Crystal record: Ge4SOTe2 (Fmm2)

This crystal was built from Ge4SSeTe2 (Fmm2) by replacing Se by O.

VASP relaxed the cell in HSE06, with PBE PAW potentials (O, S, Ge_d, Te_GW), a 520 eV cutoff, Gaussian smearing of 0.1 eV, 25% exact exchange screened at 0.2 1/Å, and energies, forces and stresses corrected to twice the k-points along each axis by r2SCAN's change. A copy was also relaxed with r2SCAN (VASP) and the machine-learned potential PET-MAD-S 1.6.

Computing times, on virtual CPUs of a shared Intel Xeon server
Method | k-points | One run
HSE06 (VASP) | 3×3×3 | 13 min on 16 CPUs
r2SCAN (VASP) | 7×7×7 | 4.8 min on 6 CPUs
MS-B86bl (VASP) | 7×7×7 | 12 min on 2 CPUs
revTPSS (VASP) | 7×7×7 | 15 min on 1 CPU
PET-MAD-S 1.6 | n/a | under 1 s on 1 CPU
One run is the wall time to compute the 8-atom cell from scratch, at fixed geometry with those k-points, plus any analysis of its bands, orbitals and charges, which differs between methods. Semilocal runs correct the energies, forces and stresses of HSE06 (VASP) for a coarse k-mesh, and a single run's time leaves them out.

An atom moved by 0.8 Å as the cell relaxed, so its bonds may not be those that it was built with. Spin-orbit coupling is left out of the properties listed below, though the crystal holds Te. The formation energy's elemental references include the S8 molecule. The HSE06 k-mesh is coarse, which can put its gap about 0.05 eV off.

data_Ge4SOTe2
_symmetry_space_group_name_H-M 'Fmm2'
_symmetry_Int_Tables_number 42
_cell_length_a 8.066
_cell_length_b 12.078
_cell_length_c 9.003
_cell_angle_alpha 90
_cell_angle_beta 90
_cell_angle_gamma 90
loop_
_atom_site_label
_atom_site_fract_x
_atom_site_fract_y
_atom_site_fract_z
S1 0 0 0.5151
Ge1 0 0.2107 0.4919
Ge2 0.3112 0 0.2492
O1 0 0 0.8574
Te1 0.25 0.25 0.2898

Band gap (eV): HSE06 gives 0.63, r2SCAN gives 0.40
Formation energy (eV/atom): HSE06 gives −0.220, r2SCAN gives −0.229
Volume per atom (Å³): HSE06 gives 27.41, r2SCAN gives 27.32, PET-MAD-S 1.6 gives 26.78
Bulk modulus (GPa): PET-MAD-S 1.6 gives 20

PBEsol in the program VASP disagrees on the band gap, giving 0.00 eV.

At 0 K, PET-MAD-S 1.6 finds no imaginary vibration in a supercell of 64 atoms.